Relaxed structures: BaSrHfTiO6

In BaSrHfTiO6, one O atom in 24 was replaced by N or F. All runs used one cell of 40 atoms, in which the atoms and the lattice relaxed.

F substituting for O in BaSrHfTiO6 (F-43m), 1 in 24, spin-polarized, relaxed in PBE (Quantum ESPRESSO):
{"group": "Cmm2", "cell": {"a": 11.538, "b": 11.552, "c": 8.208}, "sites": [["Ba", "4d", 0.2477, 0, 0.497], ["Ba", "4e", 0, 0.2471, 0.9975], ["F", "2b", 0, 0.5, 0.4993], ["Hf", "2a", 0, 0, 0.2473], ["Hf", "2b", 0, 0.5, 0.2362], ["Hf", "4c", 0.25, 0.25, 0.7468], ["O", "2a", 0, 0, 0.5022], ["O", "2a", 0, 0, 0.9917], ["O", "2b", 0, 0.5, 0.9913], ["O", "4c", 0.25, 0.25, 0.0023], ["O", "4c", 0.25, 0.25, 0.4913], ["O", "8f", 0.1205, 0.3789, 0.7432], ["O", "8f", 0.1221, 0.1219, 0.747], ["O", "8f", 0.1265, 0.3729, 0.2507], ["O", "8f", 0.1279, 0.1277, 0.2468], ["Sr", "4d", 0.2416, 0, 0.9975], ["Sr", "4e", 0, 0.2422, 0.4968], ["Ti", "2a", 0, 0, 0.7473], ["Ti", "2b", 0, 0.5, 0.7628], ["Ti", "4c", 0.25, 0.25, 0.2487]]}
